Relaxed structures: Rb2PdS2

In Rb2PdS2, a fraction x of the S atoms was replaced by Se. Every composition used one cell of 10 atoms with 4 of these sites, and the atoms and the lattice relaxed.

Rb2PdS2 (Immm), relaxed in AM05 (VASP):
{"group": "Immm", "cell": {"a": 3.649, "b": 7.284, "c": 9.871}, "sites": [["Pd", "2b", 0, 0.5, 0.5], ["Rb", "4i", 0, 0, 0.3095], ["S", "4g", 0, 0.2064, 0]]}

Rb2PdS2 (started in Immm), relaxed in SCAN+rVV10 (VASP):
{"group": "C2/m", "cell": {"a": 8.119, "b": 9.781, "c": 3.627, "beta": 116.48}, "sites": [["Pd", "2c", 0, 0, 0.5], ["Rb", "4g", 0, 0.3092, 0], ["S", "4i", 0.2113, 0, 0.2108]]}

Rb2PdS2 (Immm), relaxed in PBE0 (our DFT code):
{"group": "Immm", "cell": {"a": 3.643, "b": 7.38, "c": 9.892}, "sites": [["Pd", "2b", 0, 0.5, 0.5], ["Rb", "4i", 0, 0, 0.3105], ["S", "4g", 0, 0.2076, 0]]}

Rb2PdS2 (Immm), relaxed in HSE06 (our DFT code):
{"group": "Immm", "cell": {"a": 3.645, "b": 7.384, "c": 9.9}, "sites": [["Pd", "2b", 0, 0.5, 0.5], ["Rb", "4i", 0, 0, 0.3104], ["S", "4g", 0, 0.2073, 0]]}

Rb2PdS2 (Immm), relaxed in LDA (SIESTA):
{"group": "Immm", "cell": {"a": 3.617, "b": 7.092, "c": 9.585}, "sites": [["Pd", "2b", 0, 0.5, 0.5], ["Rb", "4i", 0, 0, 0.3087], ["S", "4g", 0, 0.2133, 0]]}

Rb4Pd2SeS3 (Cm), relaxed in PBEsol (our DFT code):
{"group": "Cm", "cell": {"a": 8.163, "b": 9.844, "c": 7.351, "beta": 116.8}, "sites": [["Pd", "2a", 0.4932, 0.5, 0.2504], ["Pd", "2a", 0.4937, 0.5, 0.7433], ["Rb", "4b", 0.0045, 0.3101, 0.9981], ["Rb", "4b", 0.0057, 0.3073, 0.5066], ["S", "2a", 0.2018, 0, 0.6008], ["S", "2a", 0.2842, 0.5, 0.3923], ["S", "2a", 0.2917, 0.5, 0.8956], ["Se", "2a", 0.215, 0, 0.1082]]}

Rb4Pd2SeS3 (Cm), relaxed in HSE06 (our DFT code):
{"group": "Cm", "cell": {"a": 8.328, "b": 9.983, "c": 7.368, "beta": 116.31}, "sites": [["Pd", "2a", 0.4936, 0.5, 0.2507], ["Pd", "2a", 0.494, 0.5, 0.7435], ["Rb", "4b", 0.0043, 0.3107, 0.9985], ["Rb", "4b", 0.006, 0.3081, 0.5061], ["S", "2a", 0.1996, 0, 0.5999], ["S", "2a", 0.2867, 0.5, 0.3935], ["S", "2a", 0.2933, 0.5, 0.8965], ["Se", "2a", 0.2122, 0, 0.1068]]}

Rb2PdSeS (C2/m), relaxed in r2SCAN (our DFT code):
{"group": "C2/m", "cell": {"a": 8.397, "b": 9.995, "c": 7.459, "beta": 116.41}, "sites": [["Pd", "2a", 0, 0, 0], ["Pd", "2c", 0, 0, 0.5], ["Rb", "8j", 0.0012, 0.3072, 0.2587], ["S", "4i", 0.2011, 0, 0.3506], ["Se", "4i", 0.2204, 0, 0.8605]]}

Rb2PdSeS (C2/m), relaxed in PBEsol (our DFT code):
{"group": "C2/m", "cell": {"a": 8.241, "b": 9.916, "c": 7.431, "beta": 116.83}, "sites": [["Pd", "2a", 0, 0, 0], ["Pd", "2c", 0, 0, 0.5], ["Rb", "8j", 0.0008, 0.3071, 0.2587], ["S", "4i", 0.2008, 0, 0.3504], ["Se", "4i", 0.2217, 0, 0.8611]]}

Rb2PdSeS (C2/m), relaxed in AM05 (VASP):
{"group": "C2/m", "cell": {"a": 8.327, "b": 10.03, "c": 7.457, "beta": 116.65}, "sites": [["Pd", "2a", 0, 0, 0], ["Pd", "2c", 0, 0, 0.5], ["Rb", "8j", 0.001, 0.3066, 0.2575], ["S", "4i", 0.1974, 0, 0.3488], ["Se", "4i", 0.2184, 0, 0.8595]]}

Rb2PdSeS (C2/m), relaxed in SCAN+rVV10 (VASP):
{"group": "C2/m", "cell": {"a": 8.316, "b": 9.92, "c": 7.408, "beta": 116.47}, "sites": [["Pd", "2a", 0, 0, 0], ["Pd", "2c", 0, 0, 0.5], ["Rb", "8j", 0.0013, 0.307, 0.2594], ["S", "4i", 0.2022, 0, 0.3511], ["Se", "4i", 0.2213, 0, 0.8609]]}

Rb2PdSeS (C2/m), relaxed in PBE0 (our DFT code):
{"group": "C2/m", "cell": {"a": 8.412, "b": 10.046, "c": 7.443, "beta": 116.32}, "sites": [["Pd", "2a", 0, 0, 0], ["Pd", "2c", 0, 0, 0.5], ["Rb", "8j", 0.0013, 0.3079, 0.2578], ["S", "4i", 0.1992, 0, 0.3497], ["Se", "4i", 0.2184, 0, 0.8595]]}

Rb2PdSeS (C2/m), relaxed in HSE06 (our DFT code):
{"group": "C2/m", "cell": {"a": 8.415, "b": 10.055, "c": 7.448, "beta": 116.32}, "sites": [["Pd", "2a", 0, 0, 0], ["Pd", "2c", 0, 0, 0.5], ["Rb", "8j", 0.0013, 0.3078, 0.2577], ["S", "4i", 0.1989, 0, 0.3496], ["Se", "4i", 0.2182, 0, 0.8594]]}

Rb2PdSeS (C2/m), relaxed in LDA (SIESTA):
{"group": "C2/m", "cell": {"a": 8.126, "b": 9.724, "c": 7.391, "beta": 117.09}, "sites": [["Pd", "2a", 0, 0, 0], ["Pd", "2c", 0, 0, 0.5], ["Rb", "8j", 0.0001, 0.3055, 0.2606], ["S", "4i", 0.204, 0, 0.352], ["Se", "4i", 0.2295, 0, 0.8649]]}

Rb4Pd2Se3S (Cm), relaxed in PBEsol (our DFT code):
{"group": "Cm", "cell": {"a": 8.324, "b": 9.999, "c": 7.506, "beta": 116.83}, "sites": [["Pd", "2a", 0.4937, 0.5, 0.2508], ["Pd", "2a", 0.4942, 0.5, 0.7428], ["Rb", "4b", 0.0039, 0.3049, 0.4978], ["Rb", "4b", 0.0044, 0.3077, 0.0067], ["S", "2a", 0.2931, 0.5, 0.3966], ["Se", "2a", 0.207, 0, 0.1037], ["Se", "2a", 0.2152, 0, 0.6073], ["Se", "2a", 0.2802, 0.5, 0.8895]]}

Rb4Pd2Se3S (Cm), relaxed in HSE06 (our DFT code):
{"group": "Cm", "cell": {"a": 8.496, "b": 10.138, "c": 7.527, "beta": 116.34}, "sites": [["Pd", "2a", 0.4943, 0.5, 0.251], ["Pd", "2a", 0.4946, 0.5, 0.7432], ["Rb", "4b", 0.0035, 0.306, 0.4983], ["Rb", "4b", 0.0045, 0.3086, 0.0062], ["S", "2a", 0.2954, 0.5, 0.3976], ["Se", "2a", 0.2046, 0, 0.1025], ["Se", "2a", 0.2118, 0, 0.6057], ["Se", "2a", 0.2832, 0.5, 0.891]]}

Rb2PdSe2 (Immm), relaxed in PBE0 (our DFT code):
{"group": "Immm", "cell": {"a": 3.801, "b": 7.681, "c": 10.202}, "sites": [["Pd", "2b", 0, 0.5, 0.5], ["Rb", "4i", 0, 0, 0.3063], ["Se", "4g", 0, 0.2105, 0]]}
